Relaxed structures: C2Br6Zn

In C2Br6Zn at 2 GPa, every Br atom was replaced by F or Cl. Each began in the structure of C2Br6Zn, and the atoms and the lattice relaxed at 2 GPa within its symmetry.

C2Br6Zn (P21/c), at 2 GPa, relaxed in LDA (CP2K):
{"group": "P2_1/c", "cell": {"a": 5.532, "b": 8.714, "c": 10.187, "beta": 119.63}, "sites": [["Br", "4e", 0.0892, 0.1615, 0.5842], ["Br", "4e", 0.328, 0.0902, 0.3394], ["Br", "4e", 0.3657, 0.6518, 0.3493], ["C", "4e", 0.2762, 0.1369, 0.1395], ["Zn", "2a", 0, 0, 0]]}

C2Cl6Zn (P21/c), at 2 GPa, relaxed in LDA (CP2K):
{"group": "P2_1/c", "cell": {"a": 5.164, "b": 8.283, "c": 9.564, "beta": 119.51}, "sites": [["C", "4e", 0.2781, 0.1507, 0.1521], ["Cl", "4e", 0.1037, 0.1565, 0.6021], ["Cl", "4e", 0.3332, 0.099, 0.3446], ["Cl", "4e", 0.3723, 0.6645, 0.3381], ["Zn", "2a", 0, 0, 0]]}
